Computed properties of Mg4SiGeSe8 (F-43m)

This crystal was derived from Ni2SiO4 (Fd-3m) by replacing O by Se, then replacing Ni by Mg, then replacing 50% of the Si by Ge in an ordered pattern.

r2SCAN: meta-GGA DFT (VASP), gave the structure
HSE06: hybrid DFT (VASP), relaxed for itself
PBEsol: plane-wave DFT (VASP), relaxed for itself
PET-MAD-S 1.6: machine-learned potential, relaxed for itself

Computing times, on virtual CPUs of a shared Intel Xeon server
Method | k-points | One run
r2SCAN (VASP) | 4×4×4 | not given
r2SCAN (GPAW) | 4×4×4 | 2.5 min on 4 CPUs
PBEsol (VASP) | 4×4×4 | not given
TASK (GPAW) | 4×4×4 | 2.5 min on 2 CPUs
CAM-B3LYP (VASP) | 2×2×2 | not given
HSE06 (VASP) | 2×2×2 | not given
PET-MAD-S 1.6 | n/a | under 1 s on 1 CPU
One run is the wall time to compute the 14-atom cell from scratch, at fixed geometry with those k-points, plus any analysis of its bands, orbitals and charges, which differs between methods. Semilocal runs correct the energies, forces and stresses of CAM-B3LYP (VASP) and HSE06 (VASP) for a coarse k-mesh, and a single run's time leaves them out.

The HSE06 k-mesh is coarse, which can put its gap about 0.1 eV off.

The crystal is cubic, F-43m (No. 216), with a = 10.809 Å. Its sites are Se 16e (0.1283, 0.1283, 0.1283), 16e (0.1261, 0.1261, 0.6261); Ge 4a (0, 0, 0); Si 4d (1/4, 1/4, 3/4); Mg 16e (0.1245, 0.1245, 0.3755). Mg has 6 Se at 2.67 to 2.71 Å; Si has 4 Se at 2.32 Å; Ge has 4 Se at 2.40 Å.

Property | r2SCAN | HSE06 | PBEsol | PET-MAD-S 1.6
Band gap (eV) | 0.00 | 0.43 | 0.00 | n/a
Formation energy (eV/atom) | −0.905 | −0.871 | −0.754 | −0.918
Volume per atom (Å³) | 22.55 | 22.40 | 22.41 | 22.58
Bulk modulus (GPa) | n/a | n/a | n/a | 62
Harmonic-mean electron mass (m_e) | n/a | 0.089 | n/a | n/a

It has no band gap in r2SCAN. CAM-B3LYP typically makes a semiconductor's gap 2.5 eV too wide. The hybrid CAM-B3LYP in the program VASP disagrees on the band gap, giving 3.12 eV.

At 0 K, PET-MAD-S 1.6 finds no imaginary vibration at the zone centre.